Relaxed structures: Mn2Te3

Biaxial strain was applied to Mn2Te3 in the (0001) plane. Positive strain is tensile. The atoms and the rest of the lattice relaxed, so that the only stress is the imposed one.

Mn2Te3 (R-3c), spin-polarized, relaxed in PBEsol (VASP) (doubtful):
{"group": "R-3c", "cell": {"a": 6.657, "c": 17.207}, "sites": [["Mn", "12c", 0, 0, 0.165], ["Te", "18e", 0, 0.3294, 0.75]]}

Mn2Te3 (R-3c), -1.6% biaxial strain in the (0001) plane, spin-polarized, relaxed in PBEsol (VASP) (doubtful):
{"group": "R-3c", "cell": {"a": 6.552, "c": 17.389}, "sites": [["Mn", "12c", 0, 0, 0.1655], ["Te", "18e", 0, 0.331, 0.75]]}

Mn2Te3 (R-3c), -0.8% biaxial strain in the (0001) plane, spin-polarized, relaxed in PBEsol (VASP) (doubtful):
{"group": "R-3c", "cell": {"a": 6.606, "c": 17.293}, "sites": [["Mn", "12c", 0, 0, 0.1653], ["Te", "18e", 0, 0.3302, 0.75]]}

Mn2Te3 (R-3c), +0.8% biaxial strain in the (0001) plane, spin-polarized, relaxed in PBEsol (VASP) (doubtful):
{"group": "R-3", "cell": {"a": 6.712, "c": 17.118}, "sites": [["Mn", "6c", 0, 0, 0.1648], ["Mn", "6c", 0, 0, 0.3352], ["Te", "18f", 0.0002, 0.6715, 0.7501]]}

Mn2Te3 (R-3c), +1.6% biaxial strain in the (0001) plane, spin-polarized, relaxed in PBEsol (VASP) (doubtful):
{"group": "R-3c", "cell": {"a": 6.766, "c": 17.025}, "sites": [["Mn", "12c", 0, 0, 0.1646], ["Te", "18e", 0, 0.3278, 0.25]]}

Mn2Te3 (R-3c), +1.6% biaxial strain in the (0001) plane, other dimensions held, spin-polarized, relaxed in PBEsol (VASP) (doubtful):
{"group": "R-3", "cell": {"a": 6.766, "c": 17.205}, "sites": [["Mn", "6c", 0, 0, 0.1647], ["Mn", "6c", 0, 0, 0.3353], ["Te", "18f", 0.0001, 0.3277, 0.2501]]}
